Relaxed structures: Pt3Zn3SnSb

Biaxial strain was applied to Pt3Zn3SnSb in the (100) plane. Positive strain is tensile. Indices refer to the conventional cell of the ordered crystal (Pmm2). The atoms and the rest of the lattice relaxed, so that the only stress is the imposed one.

Pt3Zn3SnSb (Pmm2), -0.75% biaxial strain in the (100) plane, relaxed in PBE (VASP):
{"group": "Pmm2", "cell": {"a": 4.933, "b": 6.098, "c": 4.619}, "sites": [["Pt", "1b", 0, 0.5, 0.3756], ["Pt", "2h", 0.5, 0.2355, 0.125], ["Sb", "1d", 0.5, 0.5, 0.6286], ["Sn", "1a", 0, 0, 0.3499], ["Zn", "1c", 0.5, 0, 0.6535], ["Zn", "2g", 0, 0.2726, 0.8713]]}

Pt3Zn3SnSb (Pmm2), +0.75% biaxial strain in the (100) plane, relaxed in PBE (VASP):
{"group": "Pmm2", "cell": {"a": 4.826, "b": 6.191, "c": 4.689}, "sites": [["Pt", "1b", 0, 0.5, 0.3689], ["Pt", "2h", 0.5, 0.2339, 0.1258], ["Sb", "1d", 0.5, 0.5, 0.6314], ["Sn", "1a", 0, 0, 0.3484], ["Zn", "1c", 0.5, 0, 0.6611], ["Zn", "2g", 0, 0.2735, 0.8694]]}

Pt3Zn3SnSb (Pmm2), +1.5% biaxial strain in the (100) plane, relaxed in PBE (VASP):
{"group": "Pmm2", "cell": {"a": 4.77, "b": 6.237, "c": 4.724}, "sites": [["Pt", "1b", 0, 0.5, 0.3638], ["Pt", "2h", 0.5, 0.2332, 0.1266], ["Sb", "1d", 0.5, 0.5, 0.6331], ["Sn", "1a", 0, 0, 0.3479], ["Zn", "1c", 0.5, 0, 0.666], ["Zn", "2g", 0, 0.2736, 0.868]]}

Pt3Zn3SnSb (Pmm2), +1.5% biaxial strain in the (100) plane, other dimensions held, relaxed in PBE (VASP):
{"group": "Pmm2", "cell": {"a": 4.879, "b": 6.237, "c": 4.724}, "sites": [["Pt", "1b", 0, 0.5, 0.3747], ["Pt", "2h", 0.5, 0.2334, 0.1214], ["Sb", "1d", 0.5, 0.5, 0.6265], ["Sn", "1a", 0, 0, 0.3479], ["Zn", "1c", 0.5, 0, 0.6596], ["Zn", "2g", 0, 0.2765, 0.8743]]}
